MnIr3O4F6 (Fm-3m)

The starting structure is that of PbZr3O4F6 (Fm-3m), with Pb replaced by Mn, and Zr replaced by Ir.

Method
VASP relaxed the atoms and the lattice in PBE+U, with PBE PAW potentials (O, F, Mn_pv, Ir), a 520 eV cutoff, Gaussian smearing of 0.05 eV, U = 3.9 eV on Mn d and 4×4×4 k-points along the computed cell's own vectors. r2SCAN was run once at that geometry, with no U, from the same starting spins. The spins are collinear and spin–orbit coupling is left out, so no moment has an orbital part. An atom's moment is the part within a sphere round it, so the atoms' moments needn't add up to the cell's. In a test, such moments on V to Ni lay typically 0.2 to 0.4 μB from measured ordered moments. In a test, a search of spin orders like the one below ended with antiparallel spins for three in four known antiferromagnets, and with parallel ones for seven in eight ferromagnets.

Computing times, on virtual CPUs of a shared Intel Xeon server
Method | k-points | Work | Runs | Total CPU time
PBE+U (VASP) | 4×4×4 | 1 cell of 28 atoms, relaxed | 4 | 76 min
r2SCAN (VASP) | 4×4×4 | 1 cell of 28 atoms, fixed geometry | 1 | 61 min
A total includes any relaxation, mostly from another method's geometry, and further runs for band edges, spin states, other properties or references, whose cells and meshes can differ.

A machine-learned potential finds that the relaxed structure, once disturbed, distorts and gains about 428 meV per atom or more. The PBE+U formation energy is against the pure elements, each relaxed by the same method but with no U on Mn. It includes the fitted corrections of Wang et al. (2021) that the Materials Project uses: −0.687 eV for each O, −0.462 eV for each F and −1.668 eV for each Mn. In a test on known compounds, such values lay typically 0.05 eV per atom from measured enthalpies, and over 0.18 in one case of ten. It doesn't show whether the crystal is stable against other compounds.

Structure
The crystal is cubic, Fm-3m (No. 225), with a = 10.795 Å. These and the sites are of the conventional cell, and the computed one has 28 atoms.

Element | Site | Position | Spin moment in PBE+U (μB) | Spin moment in r2SCAN (μB)
O | 32f | 0.1124, 0.1124, 0.1124 | 0.00 | 0.00
F | 48i | 0, 0.1663, 0.3337 | 0.00 | 0.01
Mn | 8c | 1/4, 1/4, 1/4 | 4.73 | 4.67
Ir | 24e | 0, 0, 0.2253 | 0.00 | 0.00

Results
Property | Method and value
Net spin moment of the 28-atom cell | PBE+U gives 10.00 μB, r2SCAN gives 10.00 μB
Formation energy | PBE+U gives −1.252 eV/atom
Volume | PBE+U gives 11.23 Å³ per atom

In PBE+U the state given has parallel spins, and a gap at the computed k-points. Its spins started with sizes of 5 μB on Mn and 1 μB on Ir. The crystal was first relaxed from a start with parallel spins, and one other pattern of signs was then tried at that geometry. The first state is the one given. The other had antiparallel spins that cancel, and lay within 1 meV per atom of Mn of it, above or below. So small a difference leaves the true order open. The relaxation kept the symmetry of the atoms and their starting spins. Any distortions of under 0.02 Å were then averaged out.